DyNi9In2 (P4/mbm)

The starting structure is Materials Project mp-1191362.

VASP relaxed the atoms and the lattice in PBE, with PBE PAW potentials (Ni_pv, In_d, Dy_3), a 520 eV cutoff, Gaussian smearing of 0.1 eV and 3×3×6 k-points along the computed cell's own vectors. The spins are collinear and spin–orbit coupling is left out, so no moment has an orbital part. An atom's moment is the part within a sphere round it, so the atoms' moments needn't add up to the cell's.

Computing times, on virtual CPUs of a shared server
Method | k-points | Work | Runs | Total CPU time
PBE (VASP) | 3×3×6 | 1 cell of 24 atoms, relaxed | 2 | 1.9 h
A total includes any relaxation, mostly from another method's geometry, and further runs for band edges, spin states, other properties or references, whose cells and meshes can differ.

The 4f electrons of Dy are frozen in the core, as in Dy³⁺, so no computed moment includes theirs. By Hund's rules the free ion has 10 μB, from spin and orbit together, and a crystal's field can lower that. The PBE formation energy is against the pure elements, each relaxed by the same method, and has no fitted corrections. In a test on known compounds, such values lay typically 0.05 eV per atom from measured enthalpies, and over 0.18 in one case of ten. It doesn't show whether the crystal is stable against other compounds.

The crystal is tetragonal, P4/mbm (No. 127), with a = 8.218 Å, c = 4.831 Å. These and the sites are of the conventional cell, and the computed one has 24 atoms.

Element | Site | Position | Spin moment in PBE, without the 4f electrons of Dy (μB)
Ni | 8k | 0.3235, 0.1765, 0.2485 | 0.15
Ni | 8j | 0.0639, 0.2058, 1/2 | 0.21
Ni | 2c | 0, 1/2, 1/2 | 0.13
In | 4g | 0.1248, 0.3752, 0 | 0.00
Dy | 2a | 0, 0, 0 | −0.04

Net spin moment of the 24-atom cell, without the 4f electrons of Dy: PBE gives 2.90 μB
Formation energy: PBE gives −0.221 eV/atom
Volume: PBE gives 13.59 Å³ per atom

In PBE the state given has parallel spins, and no gap or one of under 0.1 eV. Its spins started with sizes of 1.5 μB on Ni. The crystal was relaxed from a start with parallel spins. No other order was tried, so the true one is left open. The relaxation kept the symmetry of the atoms and their starting spins. Any distortions of under 0.02 Å were then averaged out.